Trigonal LaCo2Si from first principles

This crystal was modelled from LaNi2Si (R-3m) by replacing Ni by Co.

Structure relaxed by PBEsol in the program Quantum ESPRESSO. Also run on that structure: SCAN (VASP). Relaxed separately: the machine-learned potential PET-OMat-S and PW91 (VASP).

Computing times, on virtual CPUs of a shared server
Method | k-points | One run
PBEsol (Quantum ESPRESSO) | 11×11×11 | 1.9 min on 6 CPUs
PW91 (VASP) | 11×11×11 | not given
SCAN (VASP) | 11×11×11 | not given
PET-OMat-S | n/a | under 1 s on 1 CPU
One run is the wall time to compute the 4-atom cell from scratch, at fixed geometry with those k-points, plus any analysis of its bands, orbitals and charges, which differs between methods.

The density of states is a broadened average over interpolated bands, and can be 20% or more from the value at the Fermi level itself. The properties listed below are for a state with no moment on Co. The Fermi velocity is from interpolated bands, which at times puts it 10 to 20% too low.

Property | Method and value
Formation energy (eV/atom) | PBEsol gives −0.476, PET-OMat-S gives −0.476, PW91 gives −0.505
Volume per atom (Å³) | PBEsol gives 16.73, PET-OMat-S gives 17.44, PW91 gives 17.43
Bulk modulus (GPa) | PET-OMat-S gives 80
Density of states at E_F (states/eV per atom) | PBEsol gives 0.85, SCAN gives 0.74, PW91 gives 0.89
Mean Fermi velocity (10⁵ m/s) | PBEsol gives 2.6, SCAN gives 2.8, PW91 gives 2.5

It has no band gap in PBEsol, and the states at the Fermi level are mainly Co d.

At 0 K, PET-OMat-S finds no imaginary vibration in a supercell of 32 atoms.

The crystal is trigonal, R-3m (No. 166, hexagonal axes), with a = 3.969 Å, c = 14.719 Å. Its sites are Si 3b (0, 0, 1/2); Co 6c (0, 0, 0.1923); La 3a (0, 0, 0).